Relaxed structures: Sr2CuO3

In Sr2CuO3, one Cu atom in 5 was replaced by Be, B or Sc. All runs used one cell of 30 atoms, in which the atoms and the lattice relaxed.

Be substituting for Cu in Sr2CuO3 (Immm), 1 in 5, relaxed in r2SCAN:
30
Lattice="-6.9857 4.0065 0 -5.2389 -2.0026 -6.2078 -5.2389 -2.0026 6.2078" pbc="T T T"
O -5.241 -2.001 -4.669
Sr -10.504 0.013 -4.45
Sr -7.012 0.038 -4.392
O -13.954 0.02 -1.954
O -10.495 0.038 -1.964
O -6.967 -0.113 -1.947
O -3.505 -0.028 -1.921
Sr -12.212 1.979 -1.879
Sr -8.727 -1.986 -1.845
Sr -8.707 1.998 -1.774
Be -10.482 -3.559 -0.005
O -10.478 -1.974 -0.005
O -6.947 -2.007 -0.005
Cu -6.96 -0.125 -0.005
Cu -13.939 0.006 -0.005
Cu -10.507 0.034 -0.005
Cu -3.52 -0.019 -0.005
O -6.992 1.702 -0.005
O -10.522 2.013 -0.005
O -3.488 1.973 -0.005
Sr -8.727 -1.986 1.836
Sr -8.707 1.998 1.764
O -6.967 -0.113 1.937
O -13.954 0.02 1.944
O -3.505 -0.028 1.912
Sr -12.212 1.979 1.87
O -10.495 0.038 1.955
Sr -10.504 0.013 4.44
Sr -7.012 0.038 4.382
O -5.241 -2.001 4.659

Be substituting for Cu in Sr2CuO3 (Immm), 1 in 5, relaxed in PBEsol:
30
Lattice="-6.94 3.9783 0 -5.2051 -1.9893 -6.1604 -5.2051 -1.9893 6.1604" pbc="T T T"
O -12.146 1.987 -4.607
Sr -10.435 0.011 -4.411
Sr -6.964 0.034 -4.358
O -10.427 0.033 -1.951
O -6.924 -0.103 -1.938
O -13.865 0.018 -1.941
O -3.481 -0.029 -1.913
Sr -12.134 1.967 -1.864
Sr -8.67 -1.974 -1.83
Sr -8.653 1.982 -1.764
Be -10.414 -3.563 -0.005
O -10.41 -1.97 -0.005
O -6.903 -1.995 -0.005
Cu -6.915 -0.111 -0.005
Cu -13.847 0.005 -0.005
Cu -10.439 0.024 -0.005
Cu -3.498 -0.018 -0.005
O -6.946 1.722 -0.005
O -10.453 1.992 -0.005
O -3.466 1.965 -0.005
Sr -8.67 -1.974 1.82
Sr -8.653 1.982 1.755
O -6.924 -0.103 1.928
O -13.865 0.018 1.931
O -10.427 0.033 1.942
O -3.481 -0.029 1.903
Sr -12.134 1.967 1.854
Sr -6.964 0.034 4.348
Sr -10.435 0.011 4.401
O -12.146 1.987 4.597

B substituting for Cu in Sr2CuO3 (Immm), 1 in 5, relaxed in r2SCAN:
30
Lattice="-6.9738 3.9262 0 -5.2434 -1.9864 -6.3782 -5.2434 -1.9864 6.3782" pbc="T T T"
O -8.745 -0.017 -6.372
B -5.258 -1.98 -5.635
Sr -10.462 -0.1 -4.447
Sr -7.029 0.066 -4.447
O -5.258 -1.98 -4.223
O -13.979 -0.091 -1.976
O -3.512 0.057 -1.976
Sr -8.851 -2.153 -1.874
O -10.503 -0.148 -1.917
O -6.988 0.114 -1.917
Sr -8.64 2.119 -1.874
Sr -5.258 -1.98 -1.802
O -7.104 -2.118 -0.061
O -10.387 2.085 -0.061
Cu -14.006 -0.085 -0.021
Cu -7.06 -0.056 -0.042
Cu -10.431 0.023 -0.042
Cu -3.485 0.051 -0.021
O -10.533 -2.733 0.146
O -6.958 2.699 0.146
Sr -5.258 -1.98 1.674
Sr -8.705 -1.932 1.89
O -14.049 -0.068 1.932
O -10.462 -0.087 1.857
O -3.442 0.034 1.932
O -7.029 0.053 1.857
Sr -8.786 1.898 1.89
O -5.258 -1.98 3.935
Sr -6.936 -0.124 4.515
Sr -10.555 0.09 4.515

B substituting for Cu in Sr2CuO3 (Immm), 1 in 5, relaxed in PBEsol:
30
Lattice="-6.9283 3.904 0 -5.2088 -1.9745 -6.3256 -5.2088 -1.9745 6.3256" pbc="T T T"
O -8.688 -0.016 -6.317
B -5.224 -1.968 -5.593
Sr -10.393 -0.099 -4.412
Sr -6.983 0.067 -4.412
O -5.224 -1.968 -4.18
O -13.887 -0.086 -1.965
O -3.489 0.054 -1.965
Sr -8.794 -2.14 -1.862
O -10.435 -0.15 -1.907
O -6.941 0.118 -1.907
Sr -8.582 2.108 -1.862
Sr -5.224 -1.968 -1.783
O -7.062 -2.092 -0.062
O -10.314 2.06 -0.062
Cu -13.911 -0.079 -0.02
Cu -10.359 0.018 -0.041
Cu -7.017 -0.05 -0.041
Cu -3.465 0.047 -0.02
O -10.465 -2.703 0.135
O -6.911 2.671 0.135
Sr -5.224 -1.968 1.66
Sr -8.65 -1.92 1.875
O -13.953 -0.063 1.923
O -10.392 -0.086 1.85
O -3.423 0.03 1.923
O -6.983 0.054 1.85
Sr -8.725 1.887 1.875
O -5.224 -1.968 3.908
Sr -6.892 -0.122 4.478
Sr -10.484 0.09 4.478

B substituting for Cu in Sr2CuO3 (Immm), 1 in 5, relaxed in HSE06:
30
Lattice="-6.963 3.9389 0 -5.2409 -2.0029 -6.3709 -5.2409 -2.0029 6.3709" pbc="T T T"
O -8.737 -0.027 -6.367
B -5.256 -1.996 -5.607
Sr -10.459 -0.117 -4.432
Sr -7.015 0.063 -4.432
O -5.256 -1.996 -4.202
O -13.981 -0.125 -1.966
O -3.494 0.071 -1.966
Sr -8.849 -2.183 -1.868
O -10.506 -0.177 -1.924
O -6.969 0.123 -1.924
Sr -8.626 2.129 -1.868
Sr -5.256 -1.996 -1.794
O -7.099 -2.194 -0.064
O -10.376 2.14 -0.064
Cu -14.001 -0.122 -0.023
Cu -10.432 -0.016 -0.047
Cu -7.042 -0.038 -0.047
Cu -3.474 0.068 -0.023
O -10.525 -2.772 0.164
O -6.95 2.718 0.164
Sr -5.256 -1.996 1.665
Sr -8.694 -1.939 1.879
O -14.039 -0.102 1.916
O -10.45 -0.099 1.857
O -7.024 0.045 1.857
O -3.436 0.048 1.916
Sr -8.781 1.885 1.879
O -5.256 -1.996 3.92
Sr -6.923 -0.134 4.497
Sr -10.551 0.08 4.497

Sc substituting for Cu in Sr2CuO3 (Immm), 1 in 5, relaxed in r2SCAN:
{"group": "C2/m", "cell": {"a": 11.16, "b": 12.816, "c": 8.015, "beta": 129.29}, "sites": [["Cu", "4i", 0.0979, 0.5, 0.4003], ["Cu", "4i", 0.1959, 0, 0.8065], ["O", "2c", 0, 0, 0.5], ["O", "4g", 0, 0.1588, 0], ["O", "4i", 0.1001, 0.5, 0.894], ["O", "4i", 0.2005, 0, 0.2988], ["O", "8j", 0.1003, 0.3416, 0.4004], ["O", "8j", 0.1976, 0.1525, 0.8041], ["Sc", "2a", 0, 0, 0], ["Sr", "4g", 0, 0.3552, 0], ["Sr", "8j", 0.1076, 0.1479, 0.414], ["Sr", "8j", 0.1914, 0.3491, 0.7926]]}

Sc substituting for Cu in Sr2CuO3 (Immm), 1 in 5, relaxed in PBEsol:
{"group": "C2/m", "cell": {"a": 11.085, "b": 12.706, "c": 7.963, "beta": 129.21}, "sites": [["Cu", "4i", 0.0982, 0.5, 0.4011], ["Cu", "4i", 0.1955, 0, 0.8069], ["O", "2c", 0, 0, 0.5], ["O", "4g", 0, 0.1596, 0], ["O", "4i", 0.1, 0.5, 0.8933], ["O", "4i", 0.2009, 0, 0.2991], ["O", "8j", 0.1003, 0.3414, 0.4004], ["O", "8j", 0.1975, 0.1529, 0.8041], ["Sc", "2a", 0, 0, 0], ["Sr", "4g", 0, 0.3555, 0], ["Sr", "8j", 0.1075, 0.1478, 0.4138], ["Sr", "8j", 0.1916, 0.3491, 0.7928]]}

Sc substituting for Cu in Sr2CuO3 (Immm), 1 in 5, relaxed in HSE06:
{"group": "C2/m", "cell": {"a": 11.161, "b": 12.807, "c": 8.019, "beta": 129.13}, "sites": [["Cu", "4i", 0.0974, 0.5, 0.3992], ["Cu", "4i", 0.1965, 0, 0.8048], ["O", "2c", 0, 0, 0.5], ["O", "4g", 0, 0.1582, 0], ["O", "4i", 0.1028, 0.5, 0.8985], ["O", "4i", 0.1985, 0, 0.2958], ["O", "8j", 0.0994, 0.3405, 0.3996], ["O", "8j", 0.1973, 0.1518, 0.803], ["Sc", "2a", 0, 0, 0], ["Sr", "4g", 0, 0.3545, 0], ["Sr", "8j", 0.1086, 0.1479, 0.4148], ["Sr", "8j", 0.1902, 0.349, 0.7913]]}
